Computed properties of InSc4Al2N7 (I4mm)

InSc4Al2N7 was derived from YSc4Al2N7 (I4mm; itself made from ScN by substitution) by replacing Y by In.

Structure relaxed by PBE in the program VASP. Also run on that structure: MS2 (VASP). Relaxed separately: the machine-learned potential PET-MAD-S 1.6.

Computing times, on virtual CPUs of a shared server
Method | k-points | One run
PBE (VASP) | 7×7×7 | 4.4 min on 1 CPU
MS2 (VASP) | 7×7×7 | 10 min on 2 CPUs
PET-MAD-S 1.6 | n/a | under 1 s on 1 CPU
One run is the wall time to compute the 14-atom cell from scratch, at fixed geometry with those k-points, plus any analysis of its bands, orbitals and charges, which differs between methods.

Band gap (eV): PBE gives 0.19, MS2 gives 0.44
Formation energy (eV/atom): PBE gives −1.274, PET-MAD-S 1.6 gives −1.569
Volume per atom (Å³): PBE gives 11.03, PET-MAD-S 1.6 gives 10.73

At 0 K, PET-MAD-S 1.6 finds it unstable, with imaginary vibration at the zone centre (down to 136i cm⁻¹).

The crystal is tetragonal (I4mm). Its primitive cell in extended XYZ format, in Å:
14
Lattice="0 0 3.163 0 -3.163 0 15.4417 1.5815 1.5815" pbc="T T T"
N 2.119 0 3.163
N 4.221 -1.582 1.582
N 6.71 0 3.163
N 8.975 -1.582 1.582
N 11.065 0 3.163
N 13.121 -1.582 1.582
N 0.042 -1.582 1.582
Al 2.122 -1.582 1.582
Al 11.076 -1.582 1.582
Sc 0.021 0 3.163
Sc 6.685 -1.582 1.582
Sc 8.964 0 3.163
Sc 13.191 0 3.163
In 4.339 0 3.163

Sc has 6 N at 2.10 to 2.46 Å; Al has 6 N at 2.04 to 2.24 Å; In has 6 N at 2.22 to 2.37 Å.